Orthorhombic Mn2FeNi3 from first principles

The starting structure is that of NiMn (P4/mmm), with 1/3 of the Mn replaced by Fe in one ordered arrangement.

The geometry is from LDA (Quantum ESPRESSO, 45 Ry cutoff) under symmetry constraints. Single-point runs followed with LAK (VASP) and PBE (VASP).

Computing times, on virtual CPUs of a shared server
Method | k-points | One run
LDA (Quantum ESPRESSO) | 11×10×11 | 3.6 min on 16 CPUs
PBE (VASP) | 11×10×11 | not given
LAK (VASP) | 11×10×11 | not given
One run is the wall time to compute the 6-atom cell from scratch, at fixed geometry with those k-points, plus any analysis of its bands, orbitals and charges, which differs between methods.

The density of states is a broadened average over interpolated bands, and can be 20% or more from the value at the Fermi level itself. The formation energy's elemental references include antiferromagnetic fcc Mn. Bulk Mn2FeNi3 was computed with parallel spins. At its relaxed geometry under LDA, one antiparallel start ends about 75 meV per magnetic atom higher, and no other order was tried.

Orthorhombic, Cmmm (No. 65), with a = 3.338 Å, b = 10.126 Å, c = 3.583 Å
Mn 4i (0, 0.1751, 0)
Fe 2b (0, 1/2, 0)
Ni 4j (0, 0.3339, 1/2), 2d (0, 0, 1/2)

In LDA it is unstable against its elements.

Property | Method and value
Formation energy (eV/atom) | LDA gives 0.035
Spin moment per atom (μB) | LDA gives 0.58, LAK gives 1.89, PBE gives 0.81
Volume per atom (Å³) | LDA gives 10.09
Density of states at E_F (states/eV per atom) | LDA gives 1.39, LAK gives 0.64, PBE gives 1.22

It has no band gap in LDA, and the states at the Fermi level are mainly Mn d and Ni d. In VASP, LDA gives a spin moment per atom of 0.48 μB. The force field MEAM disagrees on the volume per atom, giving 11.63 Å³. The machine-learned potential PET-OMat-S has no result, as it relaxes the parent to another structure.